Orthorhombic LaCo2Bi2O7 from first principles

The starting structure is that of Mn2Bi3O7 (Cmc21), with Mn replaced by Co, and the Bi on one of its sites replaced by La.

Method
VASP relaxed the atoms and the lattice in PBE+U, with PBE PAW potentials (O, Co, La, Bi), a 520 eV cutoff, Gaussian smearing of 0.05 eV, U = 3.32 eV on Co d and 5×5×4 k-points along the computed cell's own vectors. r2SCAN was run once at that geometry, with no U, from the same starting spins. The spins are collinear and spin–orbit coupling is left out, so no moment has an orbital part. An atom's moment is the part within a sphere round it, so the atoms' moments needn't add up to the cell's. In a test, such moments on V to Ni lay typically 0.2 to 0.4 μB from measured ordered moments. In a test, a search of spin orders like the one below ended with antiparallel spins for three in four known antiferromagnets, and with parallel ones for seven in eight ferromagnets.

Computing times, on virtual CPUs of a shared Intel Xeon server
Method | k-points | Work | Runs | Total CPU time
PBE+U (VASP) | 5×5×4 | 1 cell of 24 atoms, relaxed | 24 | 100 h
r2SCAN (VASP) | 5×5×4 | 1 cell of 24 atoms, fixed geometry | 1 | 5.3 h
A total includes any relaxation, mostly from another method's geometry, and further runs for band edges, spin states, other properties or references, whose cells and meshes can differ.

A machine-learned potential finds that the relaxed structure, once disturbed, distorts and gains about 15 meV per atom or more. The atoms moved far, or the cell changed much in shape, as it relaxed. So its bonds may not be those of the starting structure. In a metal, r2SCAN tends to overstate moments. The PBE+U formation energy is against the pure elements, each relaxed by the same method but with no U on Co. It includes the fitted corrections of Wang et al. (2021) that the Materials Project uses: −0.687 eV for each O and −1.638 eV for each Co. In a test on known compounds, such values lay typically 0.05 eV per atom from measured enthalpies, and over 0.18 in one case of ten. It doesn't show whether the crystal is stable against other compounds.

Results
Property | Method and value
Net spin moment of the 24-atom cell | PBE+U gives 10.00 μB, r2SCAN gives 13.78 μB
Formation energy | PBE+U gives −1.962 eV/atom
Volume | PBE+U gives 13.75 Å³ per atom

In PBE+U the state given has parallel spins, and no gap or one of under 0.1 eV. Its spins started with sizes of 4 μB on Co. The crystal was first relaxed from a start with parallel spins, and two other patterns of signs were then tried at that geometry. The first state is the one given. The nearest other had antiparallel spins that cancel, and lay 85 meV per atom of Co above it. An order that wasn't tried may lie lower. The same was done from low starting moments on Co, which ended 58 meV per atom higher, with up to 0.6 μB on Co. The relaxation kept the symmetry of the atoms and their starting spins. Any distortions of under 0.02 Å were then averaged out. r2SCAN reached another spin state than PBE+U did.

Structure
The crystal is orthorhombic, Cmc21 (No. 36), with a = 20.322 Å, b = 5.422 Å, c = 5.988 Å. These and the sites are of the conventional cell, and the computed one has 24 atoms.

Element | Site | Position | Spin moment in PBE+U (μB) | Spin moment in r2SCAN (μB)
O | 4a | 0, 0.3298, 0.4819 | −0.03 | 0.26
O | 8b | 0.3080, 0.3513, 0.0415 | 0.00 | 0.11
O | 8b | 0.1121, 0.4448, 0.1907 | 0.01 | 0.16
O | 8b | 0.0820, 0.0619, 0.8266 | 0.03 | 0.13
Co | 8b | 0.4042, 0.2494, 0.0025 | 2.44 | 2.84
La | 4a | 0, 0.2395, 0.0856 | 0.01 | 0.00
Bi | 8b | 0.3214, 0.2549, 0.4199 | 0.01 | 0.00